Computed properties of Mg2CuO3 (Immm)

This crystal was derived from Mg2ZnO3 (Immm; itself made from MgO by substitution) by replacing Zn by Cu.

How was it computed?
We optimised the atoms and lattice with plane-wave PBE in VASP, keeping the symmetry. For comparison we relaxed it with the machine-learned potential SevenNet-l3i5.

Computing times, on virtual CPUs of a shared server
Method | k-points | One run
PBE (VASP) | 13×13×13 | 4.3 min on 6 CPUs
SevenNet-l3i5 | n/a | under 1 s on 1 CPU
One run is the wall time to compute the 6-atom cell from scratch, at fixed geometry with those k-points, plus any analysis of its bands, orbitals and charges, which differs between methods.

A machine-learned potential finds that this structure, once disturbed, distorts and gains at least 11 meV per atom. The density of states is a broadened average over interpolated bands, and can be 20% or more from the value at the Fermi level itself. PBE often misses the gap of magnetic compounds like this one. Bulk Mg2CuO3 was computed with parallel spins. At its relaxed geometry under PBE, the lower of two antiparallel starts ends within 15 meV per magnetic atom, so the true order is left open.

Where are the atoms?
The crystal is orthorhombic (Immm). Its primitive cell in extended XYZ format, in Å:
6
Lattice="-3.0178 0 0 0 4.2428 0 1.5089 -2.1214 -4.5139" pbc="T T T"
O -1.509 0 -1.544
O 0 2.121 0
O 0 2.121 -2.97
Mg -1.509 2.121 -1.483
Mg 0 0 -3.031
Cu 0 0 0

What does the calculation predict?
Formation energy (eV/atom): PBE gives −1.933, SevenNet-l3i5 gives −1.914
Spin moment per atom (μB): PBE gives 0.16
Volume per atom (Å³): PBE gives 9.63, SevenNet-l3i5 gives 9.65
Density of states at E_F (states/eV per atom): PBE gives 0.49

It has no band gap in PBE, and the states at the Fermi level are mainly Cu d and O p.

What is known of its stability?
At 0 K, SevenNet-l3i5 finds it unstable against strain.